Crystal record: Sr4PSbICl (P2/m)

This crystal was modelled from Sr4PSbI2 (P2/m) by replacing 50% of the I by Cl in an ordered pattern.

How was it computed?
VASP relaxed the cell in HSE06, with PBE PAW potentials (P, Cl, Sr_sv, Sb_GW, I_GW), a 450 eV cutoff, Gaussian smearing of 0.02 eV, 25% exact exchange screened at 0.2 1/Å, and energies, forces and stresses corrected to twice the k-points along each axis by r2SCAN's change. A copy was also relaxed with r2SCAN (VASP) and the machine-learned potential PET-MAD-S 1.6.

Computing times, on virtual CPUs of a shared Intel Xeon server
Method | k-points | One run
HSE06 (VASP) | 2×3×2 | not given
r2SCAN (VASP) | 4×6×4 | not given
SCAN (GPAW) | 4×6×4 | 7.8 min on 6 CPUs
TM (VASP) | 4×6×4 | not given
DSH (VASP) | 2×3×2 | not given
PET-MAD-S 1.6 | n/a | under 1 s on 1 CPU
One run is the wall time to compute the 8-atom cell from scratch, at fixed geometry with those k-points, plus any analysis of its bands, orbitals and charges, which differs between methods. One run of DSH (VASP) leaves out the run for its permittivity. Semilocal runs correct the energies, forces and stresses of HSE06 (VASP) for a coarse k-mesh, and a single run's time leaves them out.

Spin-orbit coupling is left out of the properties listed below, though the crystal holds I and Sb. The formation energy's elemental references include the I2 molecule and orthorhombic P. The HSE06 k-mesh is coarse, which can put its gap about 0.1 eV off.

Where are the atoms?
The crystal is monoclinic (P2/m). Its primitive cell in extended XYZ format, in Å:
8
Lattice="8.1084 0 -0.0799 0 4.6444 0 -2.7828 0 7.6561" pbc="T T T"
P 4.054 2.322 -0.04
Sr -0.031 0 6.017
Sr 5.357 0 1.56
Sr 1.479 2.322 1.558
Sr 3.847 2.322 6.019
Sb 0 0 0
Cl -1.391 2.322 3.828
I 2.663 0 3.788

What does the calculation predict?
Band gap (eV): HSE06 gives 1.78, r2SCAN gives 1.41
Formation energy (eV/atom): HSE06 gives −1.602, r2SCAN gives −1.728, PET-MAD-S 1.6 gives −1.754
Volume per atom (Å³): HSE06 gives 35.91, r2SCAN gives 35.78, PET-MAD-S 1.6 gives 35.44
Bulk modulus (GPa): HSE06 gives 26, r2SCAN gives 27, PET-MAD-S 1.6 gives 28

In HSE06 the gap is direct; the valence edge is mainly Sb p; the conduction edge is mainly Sr d. PBEsol in the program VASP disagrees on the band gap, giving 0.94 eV.

What is known of its stability?
At 0 K, PBEsol in the program VASP finds it unstable, with imaginary vibration at the zone centre (down to 37i cm⁻¹).